Computed properties of FePtB (Cm)

This crystal was derived from FeNiB (Cm; itself made from Fe2B by substitution) by replacing Ni by Pt.

Structure relaxed by PBE in the program VASP. Also run on that structure: r2SCAN (VASP). Relaxed separately: the machine-learned potential MACE-MPA-0.

Computing times, on virtual CPUs of a shared server
Method | k-points | One run
PBE (VASP) | 8×8×4 | 3.6 min on 16 CPUs
r2SCAN (VASP) | 8×8×4 | 9.5 min on 16 CPUs
MACE-MPA-0 | n/a | under 1 s on 1 CPU
One run is the wall time to compute the 12-atom cell from scratch, at fixed geometry with those k-points, plus any analysis of its bands, orbitals and charges, which differs between methods.

The density of states is a broadened average over interpolated bands, and can be 20% or more from the value at the Fermi level itself. Bulk FePtB was computed with parallel spins. At its relaxed geometry under PBE, one antiparallel start ends about 135 meV per magnetic atom higher, and no other order was tried.

The crystal is monoclinic (Cm). Its primitive cell in extended XYZ format, in Å:
12
Lattice="3.8755 -2.2312 0.1551 3.8755 2.2312 0.1551 0.2973 0 7.747" pbc="T T T"
B 4.153 1.341 7.805
B 4.153 -1.341 7.805
B 4.1 -0.972 4.158
B 4.1 0.972 4.158
Fe 5.839 0 3.365
Fe 5.839 0 0.815
Fe 2.164 0 7.221
Fe 7.329 0 5.988
Pt 0.653 0 2.299
Pt 3.292 0 1.641
Pt 4.783 0 6.19
Pt 2.181 0 4.646

At 0 K, MACE-MPA-0 finds no imaginary vibration in a supercell of 48 atoms.

Property | Method and value
Formation energy (eV/atom) | PBE gives −0.106, MACE-MPA-0 gives −0.125
Spin moment per atom (μB) | PBE gives 0.78, r2SCAN gives 0.91
Volume per atom (Å³) | PBE gives 11.15, MACE-MPA-0 gives 11.06
Bulk modulus (GPa) | MACE-MPA-0 gives 198
Density of states within 0.4 eV of E_F (states/eV per atom) | PBE gives 0.68, r2SCAN gives 0.49

It has no band gap in PBE, and the states at the Fermi level are mainly Fe d and Pt d. Local-orbital PBE in the program CP2K has no result, as it didn't converge within the allowed steps.